Orthorhombic KMnTiO4 from first principles

The starting structure is that of NaFeTiO4 (Pmc21), with Fe replaced by Mn, and Na replaced by K.

VASP relaxed the atoms and the lattice in PBE+U, with PBE PAW potentials (O, K_sv, Ti_pv, Mn_pv), a 520 eV cutoff, Gaussian smearing of 0.05 eV, U = 3.9 eV on Mn d and 8×2×2 k-points along the computed cell's own vectors. r2SCAN was run once at that geometry, with no U, from the same starting spins. The spins are collinear and spin–orbit coupling is left out, so no moment has an orbital part. An atom's moment is the part within a sphere round it, so the atoms' moments needn't add up to the cell's. In a test, such moments on V to Ni lay typically 0.2 to 0.4 μB from measured ordered moments. In a test, a search of spin orders like the one below ended with antiparallel spins for three in four known antiferromagnets, and with parallel ones for seven in eight ferromagnets.

Computing times, on virtual CPUs of a shared Intel Xeon server
Method | k-points | Work | Runs | Total CPU time
PBE+U (VASP) | 8×2×2 | 1 cell of 28 atoms, relaxed | 4 | 3.6 h
r2SCAN (VASP) | 8×2×2 | 1 cell of 28 atoms, fixed geometry | 1 | 1.7 h
A total includes any relaxation, mostly from another method's geometry, and further runs for band edges, spin states, other properties or references, whose cells and meshes can differ.

The PBE+U formation energy is against the pure elements, each relaxed by the same method but with no U on Mn. It includes the fitted corrections of Wang et al. (2021) that the Materials Project uses: −0.687 eV for each O and −1.668 eV for each Mn. In a test on known compounds, such values lay typically 0.05 eV per atom from measured enthalpies, and over 0.18 in one case of ten. It doesn't show whether the crystal is stable against other compounds.

Property | Method and value
Net spin moment of the 28-atom cell | PBE+U gives 16.00 μB, r2SCAN gives 16.00 μB
Formation energy | PBE+U gives −2.622 eV/atom
Volume | PBE+U gives 12.66 Å³ per atom

In PBE+U the state given has parallel spins, and a gap at the computed k-points. Its spins started with sizes of 0.6 μB on Ti and 5 μB on Mn. The crystal was first relaxed from a start with parallel spins, and two other patterns of signs were then tried at that geometry. The first state is the one given. The nearest other had antiparallel spins that cancel, and lay within 1 meV per atom of Mn of it, above or below. So small a difference leaves the true order open. The relaxation kept the symmetry of the atoms and their starting spins. Any distortions of under 0.02 Å were then averaged out.

The crystal is orthorhombic, Pmc21 (No. 26), with a = 2.947 Å, b = 11.344 Å, c = 10.606 Å. These and the sites are of the conventional cell, and the computed one has 28 atoms.

Element | Site | Position | Spin moment in PBE+U (μB) | Spin moment in r2SCAN (μB)
O | 2b | 1/2, 0.0516, 0.5545 | 0.00 | 0.01
O | 2a | 0, 0.4635, 0.4834 | −0.04 | 0.01
O | 2b | 1/2, 0.3720, 0.1531 | 0.00 | 0.00
O | 2a | 0, 0.0977, 0.7950 | −0.05 | −0.01
O | 2b | 1/2, 0.7368, 0.1407 | 0.06 | 0.09
O | 2a | 0, 0.2411, 0.4284 | −0.05 | 0.00
O | 2b | 1/2, 0.6632, 0.4131 | 0.04 | 0.07
O | 2a | 0, 0.1775, 0.0300 | −0.05 | −0.01
K | 2b | 1/2, 0.1240, 0.2460 | 0.00 | 0.00
K | 2a | 0, 0.5631, 0.2419 | 0.00 | 0.00
Ti | 2a | 0, 0.1494, 0.6067 | 0.04 | 0.05
Ti | 2a | 0, 0.3575, 0.0337 | 0.03 | 0.03
Mn | 2b | 1/2, 0.3514, 0.4614 | 3.85 | 3.70
Mn | 2b | 1/2, 0.1415, 0.9120 | 3.89 | 3.76